Relaxed structures: Mg5Al3

The amount of Cd in Mg5Al3 was varied, by putting it in place of one Mg atom (site 3 of 3) in cells of 32, 16 and 8 atoms. In each cell the atoms and the lattice relaxed.

Cd substituting for Mg (site 3 of 3) in Mg5Al3 (C2), 5% Cd, relaxed in LDA (VASP):
32
Lattice="0 8.5471 0 -4.654 -4.2736 7.119 7.154 4.2736 4.5882" pbc="T T T"
Al 1.782 2.145 1.178
Al -1.152 6.411 1.804
Mg 3.581 8.547 2.315
Mg 0.611 0.011 2.887
Mg 0.639 4.285 2.967
Mg 5.375 10.676 3.503
Mg -2.316 0 3.611
Al 2.402 2.137 4.049
Mg 2.431 6.419 4.135
Al 7.137 4.275 4.592
Al -0.532 6.419 4.676
Mg -0.538 2.159 4.796
Mg 4.202 4.273 5.221
Al 4.202 8.548 5.221
Mg -3.454 -2.159 5.42
Al 1.267 4.275 5.85
Mg 1.239 -0.001 5.856
Mg 5.973 6.419 6.307
Al -1.702 0.001 6.486
Cd -1.702 4.274 6.486
Mg 3.029 2.128 6.938
Al 3.038 6.409 7.029
Mg -4.643 -0.001 7.117
Mg 0.05 6.389 7.552
Al 0.105 2.128 7.659
Mg 4.823 8.547 8.127
Mg -2.866 2.159 8.176
Mg 1.872 4.262 8.738
Mg 1.878 8.536 8.823
Mg -1.088 0 9.362
Al 3.645 6.401 9.902
Al 0.712 2.135 10.532

Cd substituting for Mg (site 3 of 3) in Mg5Al3 (C2), 10% Cd, relaxed in LDA (VASP):
16
Lattice="-5.9057 0 1.2632 1.2422 -4.2908 5.8044 1.2422 4.2908 5.8044" pbc="T T T"
Al 0 0 0
Cd -2.953 0 0.632
Mg 0.612 0 2.858
Mg -2.326 0 3.562
Al -0.537 -2.132 4.617
Mg -0.549 2.158 4.756
Al -3.526 2.132 5.256
Mg -3.459 -2.158 5.378
Mg 1.242 0 5.804
Al -1.711 0 6.436
Mg 0.037 -2.158 7.494
Al 0.105 2.132 7.616
Mg -2.873 2.158 8.116
Al -2.884 -2.132 8.255
Mg 1.873 0 8.751
Mg -1.096 0 9.31

Cd substituting for Mg (site 3 of 3) in Mg5Al3 (C2), 20% Cd, relaxed in LDA (VASP):
8
Lattice="2.9705 -4.2818 -0.5914 2.9705 4.2818 -0.5914 -1.6511 0 6.3485" pbc="T T T"
Cd 2.97 0.039 -0.591
Al 2.97 4.22 -0.591
Mg 1.847 -2.146 1.038
Al 1.871 2.154 1.194
Mg 3.632 0.003 2.312
Mg 0.658 0.003 2.854
Al 2.419 2.154 3.972
Mg 2.443 -2.146 4.128
